Relaxed structures: TaV2NbSi4

In TaV2NbSi4 at 4 GPa, every Nb atom was replaced by Mo, Hf or W. Each began in the structure of TaV2NbSi4, and the atoms and the lattice relaxed at 4 GPa within its symmetry.

TaV2MoSi4 (Pmmm), at 4 GPa, relaxed in PBEsol (VASP):
{"group": "Pmmm", "cell": {"a": 3.28, "b": 4.339, "c": 7.562}, "sites": [["Mo", "1e", 0, 0.5, 0], ["Si", "2q", 0, 0, 0.2474], ["Si", "2t", 0.5, 0.5, 0.245], ["Ta", "1g", 0, 0.5, 0.5], ["V", "1b", 0.5, 0, 0], ["V", "1d", 0.5, 0, 0.5]]}

TaV2HfSi4 (Pmmm), at 4 GPa, relaxed in PBEsol (VASP):
{"group": "Pmmm", "cell": {"a": 3.451, "b": 4.339, "c": 7.547}, "sites": [["Hf", "1e", 0, 0.5, 0], ["Si", "2q", 0, 0, 0.2534], ["Si", "2t", 0.5, 0.5, 0.2542], ["Ta", "1g", 0, 0.5, 0.5], ["V", "1b", 0.5, 0, 0], ["V", "1d", 0.5, 0, 0.5]]}

TaV2WSi4 (Pmmm), at 4 GPa, relaxed in PBEsol (VASP):
{"group": "Pmmm", "cell": {"a": 3.282, "b": 4.348, "c": 7.564}, "sites": [["Si", "2q", 0, 0, 0.2478], ["Si", "2t", 0.5, 0.5, 0.2463], ["Ta", "1g", 0, 0.5, 0.5], ["V", "1b", 0.5, 0, 0], ["V", "1d", 0.5, 0, 0.5], ["W", "1e", 0, 0.5, 0]]}
